Relaxed structures: GaS

In a sheet of GaS, one S atom in 18 was replaced by Se, Sb or I. All runs used one cell of 36 atoms, in which the atoms and the in-plane lattice relaxed.

Se substituting for S in a sheet of GaS, 1 in 18, relaxed in PBE (GPAW):
36
Lattice="10.9653 0 0 -5.4827 9.4962 0 0 0 17.5046" pbc="T T F"
Se 0 2.11 6.256
S 3.673 2.11 6.427
S 7.293 2.11 6.427
S -1.836 5.291 6.427
S 1.836 5.291 6.427
S 5.483 5.276 6.431
S -3.646 8.426 6.427
S 0 8.441 6.435
S 3.646 8.426 6.427
Ga 1.853 1.04 7.507
Ga 9.112 1.04 7.507
Ga 5.483 1.053 7.527
Ga 3.655 4.221 7.518
Ga 7.31 4.221 7.518
Ga 0 4.25 7.507
Ga -1.826 7.387 7.527
Ga 1.826 7.387 7.527
Ga 5.483 7.386 7.518
Ga 1.832 1.053 9.987
Ga 5.483 1.053 10.004
Ga 9.133 1.053 9.987
Ga 0 4.226 9.987
Ga 3.654 4.22 9.997
Ga 7.311 4.22 9.997
Ga -1.826 7.387 10.004
Ga 1.826 7.387 10.004
Ga 5.483 7.387 9.997
S 0 2.11 11.067
S 3.652 2.11 11.087
S 7.313 2.11 11.087
S -1.826 5.273 11.087
S 1.826 5.273 11.087
S 5.483 5.276 11.086
S -3.656 8.443 11.087
S 0 8.441 11.098
S 3.657 8.443 11.087

I substituting for S in a sheet of GaS, 1 in 18, spin-polarized, relaxed in PBE (GPAW):
36
Lattice="11.074 0 0 -5.537 9.5904 0 0 0 17.5046" pbc="T T F"
I 0 2.131 6.133
S 3.735 2.138 6.411
S 7.339 2.138 6.411
S 5.537 5.328 6.441
S -1.873 5.363 6.411
S 1.873 5.363 6.411
S -3.675 8.484 6.411
S 0 8.525 6.414
S 3.675 8.484 6.411
Ga 5.537 1.037 7.522
Ga 3.694 4.264 7.509
Ga 7.38 4.264 7.509
Ga -1.821 7.474 7.522
Ga 1.821 7.474 7.522
Ga 5.537 7.456 7.509
Ga 2.1 0.918 7.584
Ga 8.974 0.918 7.584
Ga 0 4.557 7.584
Ga 1.881 1.045 10.047
Ga 5.537 1.047 10.002
Ga 9.193 1.045 10.047
Ga 0 4.303 10.047
Ga 3.687 4.26 9.994
Ga 7.387 4.26 9.994
Ga -1.83 7.468 10.002
Ga 1.83 7.468 10.002
Ga 5.537 7.464 9.994
S 0 2.131 11.01
S 5.537 5.328 11.05
S 3.703 2.14 11.083
S 7.371 2.14 11.083
S -1.859 5.334 11.083
S 1.859 5.334 11.083
S -3.693 8.51 11.083
S 0 8.525 11.091
S 3.693 8.51 11.083
